Relaxed structures: ScRu6P4

One point defect at a time was put into ScRu6P4: P vacancy (6-fold site); Ru-on-P antisite (6-fold site); H interstitial. The perfect cell has 33 atoms. Its lattice was held, and the atoms relaxed.

A neutral P vacancy (6-fold site) in ScRu6P4 (P-6m2), 33-atom cell, relaxed in r2SCAN:
32
Lattice="6.8881 0 -3.6491 3.444 -5.9652 3.6491 -3.444 -5.9652 -3.6491" pbc="T T T"
Sc 3.436 -5.935 -3.662
Ru 4.8 -9.163 -3.643
Ru -0.009 -5.547 -3.64
Ru 1.39 -3.178 -3.644
Ru 5.545 -3.241 -3.627
P 3.466 -1.994 -3.648
P 1.935 -10.803 -1.829
P 4.974 -10.834 -1.805
Ru 6.917 -9.59 -1.831
Ru 0.017 -9.52 -1.83
P 3.411 -8.14 -1.835
Ru 8.32 -7.16 -1.818
Ru -1.432 -7.143 -1.831
Ru 5.466 -7.133 -1.825
Ru 1.398 -7.044 -1.839
P -1.458 -4.852 -1.829
P 8.426 -4.856 -1.844
P 5.31 -4.849 -1.814
Ru 3.355 -3.654 -1.81
P 0.029 -2.277 -1.82
P 6.879 -2.239 -1.82
Ru 2.026 -1.154 -1.818
Ru 4.809 -1.22 -1.819
Ru 2.135 -9.147 -0.022
P 0.016 -7.97 -0.001
Sc 3.413 -5.973 0.013
Ru 0.003 -5.58 -0.005
Ru 6.891 -5.54 -0.007
Ru 1.356 -3.184 -0.009
Ru 5.538 -3.198 0
P 3.452 -1.993 0
Sc 0 0 0

A neutral P vacancy (6-fold site) in ScRu6P4 (P-6m2), 33-atom cell, relaxed in PBEsol:
32
Lattice="6.8464 0 -3.6413 3.4232 -5.9291 3.6413 -3.4232 -5.9291 -3.6413" pbc="T T T"
Sc 3.425 -5.903 -3.659
Ru 4.774 -9.106 -3.636
Ru -0.01 -5.511 -3.631
Ru 1.373 -3.159 -3.635
Ru 5.5 -3.21 -3.619
P 3.435 -1.986 -3.635
P 4.926 -10.758 -1.8
P 1.939 -10.732 -1.822
Ru 0.015 -9.467 -1.829
Ru 6.87 -9.529 -1.827
P 3.396 -8.115 -1.829
Ru -1.415 -7.099 -1.828
Ru 5.439 -7.093 -1.821
Ru 8.264 -7.114 -1.814
Ru 1.4 -6.995 -1.839
P -1.433 -4.807 -1.825
P 5.303 -4.813 -1.812
P 8.357 -4.816 -1.841
Ru 3.335 -3.644 -1.803
P 0.023 -2.285 -1.816
P 6.841 -2.242 -1.819
Ru 2.017 -1.154 -1.813
Ru 4.783 -1.209 -1.812
Ru 2.107 -9.087 -0.022
P 0.014 -7.912 -0.006
Sc 3.402 -5.944 0.018
Sc 10.265 -5.927 0
Ru -0.001 -5.538 -0.007
Ru 6.85 -5.51 -0.005
Ru 1.345 -3.165 -0.011
Ru 5.501 -3.176 0
P 3.429 -1.98 0

A neutral Ru-on-P antisite (6-fold site) in ScRu6P4 (P-6m2), 33-atom cell, relaxed in r2SCAN:
33
Lattice="6.8881 0 -3.6491 3.444 -5.9652 3.6491 -3.444 -5.9652 -3.6491" pbc="T T T"
Sc 3.477 -5.938 -3.689
Ru -0.058 -5.574 -3.708
Ru 4.813 -9.171 -3.644
P 6.881 -7.99 -3.628
Ru 6.929 -5.564 -3.58
Ru 5.519 -3.22 -3.628
Ru 2.013 -1.174 -1.871
P 1.905 -10.824 -1.842
P 4.984 -10.82 -1.846
Ru -0.006 -9.578 -1.831
Ru 6.913 -9.58 -1.834
P 3.43 -8.193 -1.841
Ru 1.359 -7.157 -1.838
Ru 8.309 -7.162 -1.815
Ru -1.421 -7.122 -1.778
Ru 5.448 -7.122 -1.825
P 8.419 -4.871 -1.803
P -1.475 -4.843 -1.828
Ru 1.434 -4.805 -1.825
P 5.366 -4.839 -1.808
Ru 3.434 -3.564 -1.811
P 0.013 -2.266 -1.821
P 6.883 -2.203 -1.807
Ru 4.848 -1.172 -1.818
Ru 4.839 -9.184 -0.069
Ru 2.104 -9.134 -0.022
P 6.916 -7.929 -0.021
Sc 3.437 -6.008 0.04
Ru 6.905 -5.548 -0.005
Ru 5.541 -3.199 0
P 3.439 -1.985 0
Sc 0.033 -0.019 0
Ru 1.354 -3.128 0.059

A neutral Ru-on-P antisite (6-fold site) in ScRu6P4 (P-6m2), 33-atom cell, relaxed in PBEsol:
33
Lattice="6.8464 0 -3.6413 3.4232 -5.9291 3.6413 -3.4232 -5.9291 -3.6413" pbc="T T T"
Sc 3.454 -5.907 -3.677
Ru -0.052 -5.539 -3.699
Ru 4.784 -9.113 -3.637
P 6.838 -7.938 -3.621
Ru 6.876 -5.531 -3.577
Ru 5.487 -3.189 -3.622
Ru 2.004 -1.167 -1.862
P 1.907 -10.75 -1.837
P 4.937 -10.745 -1.839
Ru -0.007 -9.517 -1.827
Ru 6.87 -9.52 -1.826
P 3.412 -8.163 -1.835
Ru -1.41 -7.081 -1.78
Ru 1.355 -7.121 -1.832
Ru 5.42 -7.082 -1.821
Ru 8.257 -7.118 -1.815
P -1.448 -4.803 -1.822
Ru 1.428 -4.777 -1.821
P 5.352 -4.803 -1.806
P 8.351 -4.832 -1.802
Ru 3.421 -3.542 -1.809
P 0.013 -2.273 -1.82
P 6.84 -2.206 -1.804
Ru 4.815 -1.165 -1.814
Ru 4.804 -9.118 -0.064
Ru 2.082 -9.086 -0.019
P 6.87 -7.882 -0.021
Sc 3.42 -5.967 0.036
Ru 6.862 -5.516 -0.004
Ru 5.504 -3.178 0
P 3.416 -1.972 0
Sc 0.026 -0.015 0
Ru 1.347 -3.114 0.057

A neutral H interstitial in ScRu6P4 (P-6m2), 33-atom cell, relaxed in r2SCAN:
34
Lattice="6.8881 0 -3.6491 3.444 -5.9652 3.6491 -3.444 -5.9652 -3.6491" pbc="T T T"
Ru 4.889 -9.21 -3.696
Ru 2.212 -9.046 -3.674
P 0.011 -7.828 -3.649
Sc 3.429 -5.931 -3.638
Ru 0.011 -5.503 -3.649
Ru 1.379 -3.174 -3.632
Ru 5.466 -3.245 -3.602
Ru 0.03 -9.617 -1.967
P 3.463 -8.207 -1.861
Ru 5.494 -7.163 -1.856
Ru 4.846 -1.148 -1.852
P 1.96 -10.83 -1.846
P 4.981 -10.805 -1.842
Ru 6.899 -9.586 -1.825
Ru 8.304 -7.163 -1.793
Ru -1.38 -7.113 -1.797
Ru 1.41 -7.139 -1.828
P 1.506 -4.864 -1.803
P 5.38 -4.879 -1.816
P 8.419 -4.879 -1.834
P -1.515 -4.84 -1.807
P 0.003 -2.242 -1.788
P 6.899 -2.163 -1.825
Ru 2.056 -1.174 -1.821
Ru 3.436 -3.652 -1.682
Sc 0.038 -11.896 -0.011
Ru 2.087 -9.139 -0.017
P 0.031 -7.936 -0.004
P 6.879 -7.936 0.004
Sc 3.455 -6.222 0
Ru 0.059 -5.514 0.014
Ru 6.851 -5.514 -0.014
H 3.455 -4.219 0
Ru 1.254 -3.081 0.025

A neutral H interstitial in ScRu6P4 (P-6m2), 33-atom cell, relaxed in PBEsol:
34
Lattice="6.8464 0 -3.6413 3.4232 -5.9291 3.6413 -3.4232 -5.9291 -3.6413" pbc="T T T"
Ru 4.837 -9.132 -3.676
Ru 2.163 -9.019 -3.661
P 0.011 -7.799 -3.641
Sc 3.413 -5.909 -3.633
Ru 0.011 -5.476 -3.641
Ru 1.371 -3.155 -3.628
Ru 5.454 -3.203 -3.607
Ru 0.025 -9.554 -1.924
P 1.959 -10.753 -1.836
P 4.935 -10.733 -1.833
Ru 6.857 -9.525 -1.821
P 3.44 -8.175 -1.847
Ru -1.373 -7.076 -1.799
Ru 1.401 -7.097 -1.824
Ru 5.462 -7.115 -1.845
Ru 8.253 -7.115 -1.797
P -1.489 -4.804 -1.808
P 1.486 -4.824 -1.805
P 5.363 -4.836 -1.815
P 8.351 -4.836 -1.826
P 0.006 -2.246 -1.794
P 6.857 -2.181 -1.821
Ru 2.044 -1.168 -1.817
Ru 4.819 -1.146 -1.842
Ru 3.42 -3.625 -1.718
Sc 0.032 -11.838 -0.008
Ru 2.074 -9.084 -0.013
P 0.026 -7.888 0
P 6.842 -7.888 0
Sc 3.434 -6.163 0
Ru 0.043 -5.488 0.012
Ru 6.825 -5.488 -0.012
H 3.434 -4.146 0
Ru 1.282 -3.09 0.02
